Relaxed structures: CuSe

In CuSe, one Se atom in 18 (4-fold site) was replaced by P, Br or I. All runs used one cell of 36 atoms, in which the atoms and the lattice relaxed.

CuSe (Cmcm), relaxed in PBEsol:
{"group": "Cmcm", "cell": {"a": 3.874, "b": 6.995, "c": 16.855}, "sites": [["Cu", "4c", 0, 0.0565, 0.25], ["Cu", "8f", 0, 0.1507, 0.6131], ["Se", "4c", 0, 0.2683, 0.75], ["Se", "8f", 0, 0.4822, 0.5713]]}

CuSe (Cmcm), relaxed in HSE06:
{"group": "Cmcm", "cell": {"a": 3.932, "b": 7.115, "c": 17.246}, "sites": [["Cu", "4c", 0, 0.0863, 0.25], ["Cu", "8f", 0, 0.1591, 0.6101], ["Se", "4c", 0, 0.2376, 0.75], ["Se", "8f", 0, 0.4896, 0.568]]}

CuSe (Cmcm), relaxed in HSE12s:
{"group": "Cmcm", "cell": {"a": 3.942, "b": 7.144, "c": 17.329}, "sites": [["Cu", "4c", 0, 0.0975, 0.25], ["Cu", "8f", 0, 0.162, 0.6093], ["Se", "4c", 0, 0.2264, 0.75], ["Se", "8f", 0, 0.4917, 0.5672]]}

P substituting for Se (4-fold site) in CuSe (Cmcm), 1 in 18, relaxed in PBEsol:
36
Lattice="5.769 3.5022 0.0018 -5.769 3.5022 0.0018 0 0.0085 16.8369" pbc="T T T"
Se -3.846 3.631 1.204
Se 0.002 3.628 1.206
Se 3.844 3.628 1.206
Cu -1.923 2.44 1.914
Cu 1.923 2.436 1.931
Cu 0 5.943 1.916
Cu -0.006 0.383 4.229
Se -1.929 1.621 4.218
Se 1.923 1.611 4.235
Cu -1.917 3.885 4.231
Cu 1.923 3.876 4.221
Se 0.006 5.123 4.22
Cu -1.925 2.419 6.528
Cu 1.923 2.392 6.542
Cu 0.002 5.921 6.53
Se -0.002 3.604 7.23
Se 3.848 3.604 7.23
Se -3.846 3.579 7.366
P -3.846 3.407 9.611
Se -0.008 3.425 9.626
Se 3.854 3.425 9.626
Cu 0.108 1.05 10.28
Cu -2.031 4.552 10.282
Cu 1.923 4.727 10.259
Cu -1.933 3.128 12.549
Se -0.005 1.892 12.623
Cu 1.923 3.123 12.609
Se -1.918 5.394 12.625
Se 1.923 5.384 12.639
Cu 0.01 6.63 12.551
Cu -0.003 1.07 14.918
Cu -1.92 4.572 14.92
Cu 1.923 4.576 14.937
Se -3.846 3.388 15.637
Se 0.001 3.382 15.641
Se 3.845 3.382 15.641

P substituting for Se (4-fold site) in CuSe (Cmcm), 1 in 18, relaxed in HSE06:
36
Lattice="5.8234 3.5783 -0.0066 -5.8234 3.5783 -0.0066 0 -0.0316 17.2415" pbc="T T T"
Se -3.882 3.655 1.168
Se 0.002 3.653 1.166
Se 3.88 3.653 1.166
Cu -1.941 2.424 1.898
Cu 1.941 2.421 1.914
Cu -0.001 6.002 1.891
Cu -0.002 0.569 4.315
Se 1.941 1.847 4.326
Se -1.946 1.851 4.302
Cu -1.939 4.148 4.308
Cu 1.941 4.142 4.287
Se 0.005 5.429 4.296
Cu -1.934 2.406 6.704
Cu 1.941 2.402 6.726
Cu -0.007 5.985 6.698
Se -0.012 3.642 7.444
Se 3.894 3.642 7.444
Se -3.882 3.623 7.568
P -3.882 3.504 9.752
Se -0.028 3.551 9.787
Se 3.91 3.551 9.787
Cu 1.941 4.896 10.437
Cu 0.132 1.127 10.488
Cu -2.073 4.705 10.481
Se -0.007 1.667 12.918
Cu -1.959 2.947 12.929
Se -1.934 5.245 12.912
Se 1.941 5.226 12.912
Cu 0.017 6.525 12.922
Cu 1.941 2.933 12.991
Cu 0 1.113 15.331
Cu -1.941 4.691 15.324
Cu 1.941 4.696 15.33
Se -3.882 3.462 16.063
Se 0.002 3.459 16.062
Se 3.88 3.459 16.062

P substituting for Se (4-fold site) in CuSe (Cmcm), 1 in 18, relaxed in HSE12s:
36
Lattice="5.8568 3.5818 -0.011 -5.8568 3.5818 -0.011 0 -0.053 17.3391" pbc="T T T"
Se -3.905 3.655 1.159
Se 0.002 3.653 1.156
Se 3.903 3.653 1.156
Cu -1.952 2.421 1.89
Cu 1.952 2.419 1.904
Cu 0 6.003 1.879
Cu -0.001 0.686 4.311
Se -1.957 1.962 4.327
Se 1.952 1.958 4.348
Cu -1.951 4.268 4.3
Cu 1.952 4.263 4.289
Se 0.004 5.544 4.316
Cu -0.006 5.948 6.748
Cu -1.946 2.366 6.759
Cu 1.952 2.372 6.775
Se -0.013 3.608 7.499
Se 3.918 3.608 7.499
Se -3.905 3.595 7.63
P -3.905 3.513 9.796
Se -0.028 3.555 9.825
Se 3.933 3.555 9.825
Cu 0.125 1.141 10.539
Cu -2.077 4.723 10.528
Cu 1.952 4.896 10.501
Se -0.008 1.521 12.997
Cu -1.969 2.795 12.979
Cu 1.952 2.78 13.017
Se -1.945 5.103 12.986
Se 1.952 5.084 12.986
Cu 0.016 6.377 12.968
Cu 0.001 1.125 15.444
Cu -1.954 4.707 15.433
Cu 1.952 4.712 15.437
Se -3.905 3.475 16.17
Se 0.002 3.473 16.167
Se 3.903 3.473 16.167

Br substituting for Se (4-fold site) in CuSe (Cmcm), 1 in 18, relaxed in PBEsol:
36
Lattice="5.7548 3.5043 0.0181 -5.7548 3.5043 0.0181 0 0.0876 17.1754" pbc="T T T"
Se -3.837 3.409 1.196
Se -0.015 3.438 1.157
Se 3.852 3.438 1.157
Cu 1.918 2.217 1.688
Cu -1.905 2.205 1.834
Cu -0.014 5.71 1.852
Se 1.918 2.102 4.071
Se -1.774 1.893 4.206
Se -0.144 5.397 4.224
Cu 1.918 4.36 4.615
Cu 0.212 0.708 4.905
Cu -2.13 4.213 4.923
Cu -1.835 2.404 6.615
Cu 1.918 2.586 6.56
Cu -0.083 5.908 6.633
Se -3.837 3.734 6.763
Se 0.002 3.684 7.414
Se 3.835 3.684 7.414
Se 0.015 3.434 9.846
Se 3.821 3.434 9.846
Br -3.837 3.46 9.832
Cu -0.071 1.153 10.564
Cu -1.847 4.657 10.582
Cu 1.918 4.569 10.653
Se 0.008 1.868 12.863
Se -1.926 5.372 12.882
Se 1.918 5.393 12.915
Cu 1.918 3.122 13.016
Cu -1.901 3.109 13.068
Cu -0.017 6.613 13.086
Cu 0.018 1.098 15.211
Cu -1.936 4.602 15.229
Cu 1.918 4.592 15.217
Se -3.837 3.374 15.945
Se -0.007 3.397 15.914
Se 3.844 3.397 15.914

Br substituting for Se (4-fold site) in CuSe (Cmcm), 1 in 18, relaxed in r2SCAN:
36
Lattice="5.821 3.5131 0.0071 -5.821 3.5131 0.0071 0 0.0323 17.4829" pbc="T T T"
Se -3.881 3.381 1.19
Se -0.016 3.412 1.159
Se 3.896 3.412 1.159
Cu 1.94 2.195 1.714
Cu -1.927 2.187 1.871
Cu -0.014 5.7 1.878
Se 1.94 2.157 4.109
Se -1.78 1.914 4.272
Se -0.161 5.427 4.279
Cu 1.94 4.423 4.57
Cu 0.25 0.723 4.925
Cu -2.19 4.236 4.933
Cu -1.86 2.471 6.712
Cu 1.94 2.647 6.69
Cu -0.081 5.984 6.719
Se -3.881 3.788 6.794
Se -0.004 3.744 7.524
Se 3.884 3.744 7.524
Br -3.881 3.59 10.034
Se 0.008 3.589 9.955
Se 3.873 3.589 9.955
Cu -0.078 1.32 10.673
Cu 1.94 4.698 10.736
Cu -1.862 4.834 10.68
Se -0.005 1.604 13.084
Se -1.935 5.117 13.091
Se 1.94 5.121 13.114
Cu 1.94 2.829 13.424
Cu -1.936 2.833 13.466
Cu -0.004 6.346 13.474
Cu 0.017 1.019 15.506
Cu -1.957 4.532 15.514
Cu 1.94 4.517 15.51
Se -0.01 3.331 16.23
Se 3.89 3.331 16.23
Se -3.881 3.308 16.251

Br substituting for Se (4-fold site) in CuSe (Cmcm), 1 in 18, relaxed in HSE06:
36
Lattice="5.8577 3.5777 0.0301 -5.8577 3.5777 0.0301 0 0.1468 17.3913" pbc="T T T"
Se -3.905 3.432 1.185
Se -0.01 3.468 1.182
Se 3.916 3.468 1.182
Cu 1.953 2.195 1.752
Cu -1.942 2.213 1.885
Cu -0.01 5.791 1.915
Se 1.953 2.204 4.195
Se -1.783 1.927 4.298
Se -0.17 5.504 4.328
Cu 1.953 4.518 4.622
Cu 0.255 0.704 4.842
Cu -2.207 4.282 4.872
Cu -1.863 2.566 6.729
Se -3.905 3.956 6.698
Cu 1.953 2.762 6.806
Cu -0.09 6.143 6.759
Se -0.014 3.891 7.568
Se 3.919 3.891 7.568
Br -3.905 3.691 9.855
Se 0.006 3.69 9.928
Se 3.899 3.69 9.928
Cu -0.047 1.366 10.634
Cu -1.905 4.943 10.664
Cu 1.953 4.857 10.713
Se 0.005 1.757 13.059
Se -1.957 5.335 13.089
Se 1.953 5.345 13.1
Cu -1.942 3.028 13.204
Cu 1.953 3.036 13.199
Cu -0.011 6.605 13.234
Cu 0.008 1.173 15.472
Cu 1.953 4.739 15.496
Cu -1.961 4.75 15.502
Se -3.905 3.495 16.221
Se -0.004 3.514 16.22
Se 3.909 3.514 16.22

I substituting for Se (4-fold site) in CuSe (Cmcm), 1 in 18, relaxed in PBEsol:
36
Lattice="5.8542 3.5074 -0.0038 -5.8542 3.5074 -0.0038 0 -0.0184 16.9358" pbc="T T T"
Se -3.903 3.615 1.211
Se -0.009 3.624 1.208
Se 3.912 3.624 1.208
Cu -1.953 2.438 1.905
Cu 1.951 2.445 1.854
Cu 0.001 5.946 1.901
Cu 0.012 0.376 4.188
Se -1.939 1.598 4.21
Se 1.951 1.623 4.187
Cu -1.963 3.884 4.184
Cu 1.951 3.908 4.187
Se -0.013 5.105 4.206
Cu -1.933 2.51 6.499
Cu 1.951 2.57 6.489
Cu -0.019 6.017 6.495
Se -3.903 3.742 6.964
Se -0.001 3.705 7.229
Se 3.903 3.705 7.229
I -3.903 3.334 9.653
Se 0.005 3.339 9.65
Se 3.897 3.339 9.65
Cu -0.166 1.101 10.462
Cu 1.951 4.332 10.524
Cu -1.785 4.609 10.458
Se -0.002 1.853 12.736
Se 1.951 5.35 12.731
Se -1.949 5.36 12.732
Cu -1.951 3.077 12.774
Cu 1.951 3.062 12.837
Cu -0.001 6.585 12.77
Cu -0.002 1.024 15.054
Cu -1.95 4.531 15.05
Cu 1.951 4.54 15.059
Se -3.903 3.357 15.738
Se 0.001 3.353 15.737
Se 3.902 3.353 15.737

I substituting for Se (4-fold site) in CuSe (Cmcm), 1 in 18, relaxed in r2SCAN:
36
Lattice="5.9232 3.5166 -0.0004 -5.9232 3.5166 -0.0004 0 -0.0016 17.2611" pbc="T T T"
Se -3.949 3.534 1.189
Se -0.006 3.545 1.186
Se 3.955 3.545 1.186
Cu 1.974 2.366 1.825
Cu -1.973 2.367 1.875
Cu -0.001 5.884 1.875
Se 1.974 1.819 4.233
Se -1.957 1.785 4.255
Se -0.018 5.301 4.255
Cu 0.021 0.571 4.433
Cu -1.995 4.087 4.433
Cu 1.974 4.117 4.422
Cu -1.963 2.537 6.632
Cu 1.974 2.589 6.626
Cu -0.012 6.054 6.632
Se -3.949 3.761 7.123
Se 0 3.727 7.38
Se 3.949 3.727 7.38
I -3.949 3.422 9.829
Se 0.004 3.434 9.805
Se 3.945 3.434 9.805
Cu -0.18 1.194 10.62
Cu -1.794 4.711 10.619
Cu 1.974 4.376 10.709
Se 0 1.728 12.963
Se -1.974 5.245 12.963
Se 1.974 5.247 12.972
Cu -1.968 2.948 13.107
Cu 1.974 2.944 13.055
Cu -0.007 6.464 13.107
Cu 1.974 4.524 15.348
Cu -0.001 1.007 15.352
Cu -1.974 4.523 15.352
Se 0 3.35 16.046
Se 3.949 3.35 16.046
Se -3.949 3.351 16.048

I substituting for Se (4-fold site) in CuSe (Cmcm), 1 in 18, relaxed in HSE06:
36
Lattice="5.941 3.5731 0.0041 -5.941 3.5731 0.0041 0 0.02 17.2947" pbc="T T T"
Se -3.961 3.589 1.175
Se 0 3.596 1.176
Se 3.961 3.596 1.176
Cu -1.978 2.387 1.884
Cu 1.98 2.379 1.862
Cu -0.002 5.96 1.888
Se -1.973 1.848 4.292
Se 1.98 1.859 4.294
Se -0.008 5.421 4.296
Cu 0.006 0.595 4.36
Cu -1.986 4.168 4.364
Cu 1.98 4.182 4.366
Cu -1.958 2.531 6.681
Cu 1.98 2.597 6.677
Cu -0.022 6.104 6.685
Se -3.961 3.792 7.222
Se 0 3.762 7.436
Se 3.96 3.762 7.436
I -3.961 3.504 9.801
Se 0.003 3.506 9.8
Se 3.958 3.506 9.8
Cu -0.207 1.26 10.645
Cu -1.774 4.833 10.649
Cu 1.98 4.485 10.706
Se 0.004 1.738 13.01
Cu -1.971 2.994 13.043
Se -1.985 5.311 13.014
Se 1.98 5.317 12.992
Cu -0.009 6.567 13.047
Cu 1.98 2.994 13.067
Cu -0.005 1.099 15.419
Cu -1.976 4.672 15.423
Cu 1.98 4.679 15.407
Se -3.961 3.467 16.119
Se 0.004 3.465 16.122
Se 3.957 3.465 16.122

I substituting for Se (4-fold site) in CuSe (Cmcm), 1 in 18, relaxed in HSE12s:
36
Lattice="5.9472 3.5942 0.0067 -5.9472 3.5942 0.0067 0 0.0323 17.3564" pbc="T T T"
Se -3.965 3.595 1.167
Se 0.001 3.601 1.17
Se 3.964 3.601 1.17
Cu -1.981 2.377 1.882
Cu 1.982 2.37 1.869
Cu -0.002 5.971 1.889
Se -1.977 1.918 4.312
Se 1.982 1.925 4.318
Se -0.006 5.512 4.319
Cu 0.002 0.653 4.366
Cu -1.984 4.247 4.373
Cu 1.982 4.257 4.382
Cu -1.956 2.541 6.715
Cu 1.982 2.612 6.713
Cu -0.027 6.136 6.722
Se -3.965 3.816 7.269
Se 0.002 3.789 7.478
Se 3.963 3.789 7.478
I -3.965 3.542 9.823
Se 0.003 3.545 9.82
Se 3.962 3.545 9.82
Cu -0.218 1.3 10.675
Cu 1.982 4.527 10.739
Cu -1.764 4.894 10.682
Se 1.982 5.301 13.043
Se 0.006 1.697 13.056
Cu -1.97 2.964 13.092
Cu 1.982 2.968 13.105
Se -1.988 5.291 13.063
Cu -0.012 6.558 13.099
Cu -0.005 1.137 15.488
Cu -1.977 4.731 15.495
Cu 1.982 4.734 15.477
Se -3.965 3.51 16.193
Se 0.004 3.508 16.197
Se 3.961 3.508 16.197
